Relaxed structures: TiNbSiGe

In TiNbSiGe, one Ti atom in 8 was replaced by Sc, Mn or Ta. All runs used one cell of 32 atoms, in which the atoms and the lattice relaxed.

Sc substituting for Ti in TiNbSiGe (Cm), 1 in 8, relaxed in PBE:
32
Lattice="-4.6609 -7.2883 -0.0076 -4.6609 7.2883 -0.0076 4.6665 0 -7.5868" pbc="T T T"
Nb -0.225 0 -7.558
Nb -0.225 -3.642 -7.523
Nb 4.436 0 -7.53
Nb -0.225 3.642 -7.523
Si -0.263 -5.454 -5.691
Ge -2.568 -3.643 -5.748
Si -0.245 -1.811 -5.66
Ge -2.542 0 -5.732
Ge 2.068 0 -5.726
Si -0.245 1.811 -5.66
Ge -2.568 3.643 -5.748
Si -0.263 5.454 -5.691
Ti -0.225 -3.651 -3.878
Ti -0.225 3.651 -3.878
Sc -4.886 0 -3.821
Ti -0.225 0 -3.848
Nb -2.604 -5.44 -3.738
Nb -2.508 -1.849 -3.736
Nb -2.508 1.849 -3.736
Nb -2.604 5.44 -3.738
Si -2.572 -3.645 -1.854
Ge -4.895 -1.871 -1.913
Ge -0.233 -1.838 -1.934
Si -7.289 0 -1.88
Si -2.51 0 -1.872
Ge -0.233 1.838 -1.934
Ge -4.895 1.871 -1.913
Si -2.572 3.645 -1.854
Ti -7.224 -1.817 -0.077
Ti -2.557 -1.819 -0.072
Ti -7.224 1.817 -0.077
Ti -2.557 1.819 -0.072

Mn substituting for Ti in TiNbSiGe (Cm), 1 in 8, spin-polarized, relaxed in PBE:
32
Lattice="-4.6366 -7.2014 -0.0077 -4.6366 7.2014 -0.0077 4.642 0 -7.5932" pbc="T T T"
Nb -0.21 -3.606 -7.524
Nb -0.208 0 -7.504
Nb -0.21 3.606 -7.524
Ge -2.552 -3.6 -5.73
Si -0.257 -1.812 -5.651
Ge -2.56 0 -5.744
Ge 2.086 0 -5.733
Si -0.257 1.812 -5.651
Ge -2.552 3.6 -5.73
Si -0.253 -5.476 -5.642
Si -0.253 5.476 -5.642
Ti -0.218 -3.624 -3.876
Mn -4.85 0 -3.891
Ti -0.216 0 -3.857
Ti -0.218 3.624 -3.876
Nb -2.509 -5.411 -3.738
Nb -2.565 -1.788 -3.739
Nb -2.565 1.788 -3.739
Nb -2.509 5.411 -3.738
Ge -0.244 -1.838 -1.956
Ge -4.88 -1.746 -1.959
Ge -4.88 1.746 -1.959
Ge -0.244 1.838 -1.956
Si -2.593 -3.599 -1.876
Si -7.236 0 -1.871
Si -2.565 0 -1.861
Si -2.593 3.599 -1.876
Ti -7.159 -1.801 -0.075
Ti -2.539 -1.802 -0.064
Ti -7.159 1.801 -0.075
Ti -2.539 1.802 -0.064
Nb -0.218 0 -0.006

Ta substituting for Ti in TiNbSiGe (Cm), 1 in 8, relaxed in PBE:
32
Lattice="-4.7258 -7.1132 -0.0326 -4.7258 7.1132 -0.0326 4.6908 0 -7.6578" pbc="T T T"
Nb -0.13 -3.549 -7.593
Nb -0.129 0 -7.569
Nb -0.13 3.549 -7.593
Nb 4.597 0 -7.523
Si -0.58 -5.303 -5.763
Ge -2.684 -3.559 -5.815
Ge -2.622 0 -5.829
Ge 2.041 0 -5.792
Ge -2.684 3.559 -5.815
Si -0.58 5.303 -5.763
Si -0.533 -1.79 -5.736
Si -0.533 1.79 -5.736
Ta -4.793 0 -4.025
Ti -0.091 0 -3.963
Ti -0.086 -3.564 -3.942
Ti -0.086 3.564 -3.942
Nb -2.468 -1.782 -3.75
Nb -2.468 1.782 -3.75
Nb -2.475 -5.346 -3.746
Nb -2.475 5.346 -3.746
Ge -5.027 -1.771 -1.978
Ge -0.273 -1.77 -1.952
Ge -5.027 1.771 -1.978
Ge -0.273 1.77 -1.952
Si -2.871 -3.558 -1.911
Si -7.638 0 -1.93
Si -2.869 0 -1.913
Si -2.871 3.558 -1.911
Ti -7.162 -1.783 -0.154
Ti -7.162 1.783 -0.154
Ti -2.433 -1.776 -0.133
Ti -2.433 1.776 -0.133
